SnGe3S4Se4 (P222)

SnGe3S4Se4 was derived from SiSSe (Ima2) by replacing Si by Sn, then rearranging the S and Se atoms into a pattern of space group Pccm, then replacing 75% of the Sn by Ge in an ordered pattern.

The geometry is from r2SCAN+D3(BJ) (our DFT code, 500 eV cutoff) under symmetry constraints. Single-point runs followed with the hybrid HSE06+D3(BJ) (VASP). Values from rVV10 (our DFT code) follow a separate relaxation.

Computing times, on virtual CPUs of a shared AMD EPYC server
Method | k-points | One run
r2SCAN+D3(BJ) (our DFT code) | 4×4×3 | 2 min on 1 CPU
r2SCAN+D3(BJ) (VASP) | 4×4×3 | not given
rVV10 (our DFT code) | 4×4×3 | 77 s on 1 CPU
mBJ (VASP) | 4×4×3 | not given
MN15-L (VASP) | 4×4×3 | not given
HSE06+D3(BJ) (VASP) | 2×2×2 | not given
r2SCAN50 (our DFT code) | 2×2×2 | 2.3 min on 1 CPU
One run is the wall time to compute the 12-atom cell from scratch, at fixed geometry with those k-points, plus any analysis of its bands, orbitals and charges, which differs between methods.

The formation energy's elemental references include the S8 molecule.

The crystal is orthorhombic, P222 (No. 16), with a = 6.011 Å, b = 6.080 Å, c = 9.336 Å. Its sites are Ge 1b (1/2, 0, 0), 1g (0, 1/2, 1/2), 1d (0, 0, 1/2); Sn 1e (1/2, 1/2, 0); S 4u (0.205, 0.250, 0.381); Se 4u (0.732, 0.229, 0.140).

At 0 K, rVV10 finds a vibration that is very soft or unstable. Its r2SCAN+D3(BJ) energy of mixing from SnSSe and GeSSe in the Pccm structure is +9 meV/atom.

Band gap (eV): r2SCAN+D3(BJ) gives 1.53, HSE06+D3(BJ) gives 2.26, rVV10 gives 0.72
Formation energy (eV/atom): r2SCAN+D3(BJ) gives −0.347, rVV10 gives −0.259
Volume per atom (Å³): r2SCAN+D3(BJ) gives 28.44, rVV10 gives 28.45
Harmonic-mean electron mass (m_e): r2SCAN+D3(BJ) gives 0.552, rVV10 gives 0.478

In r2SCAN+D3(BJ) the gap is indirect; the valence edge is mainly Se p; the conduction edge is mainly Se p and Ge s. r2SCAN50 typically makes a semiconductor's gap 2.2 eV too wide. The hybrid r2SCAN50 in our DFT code disagrees on the band gap, giving 4.73 eV. Local-orbital LDA in the program SIESTA disagrees on the volume per atom, giving 25.35 Å³.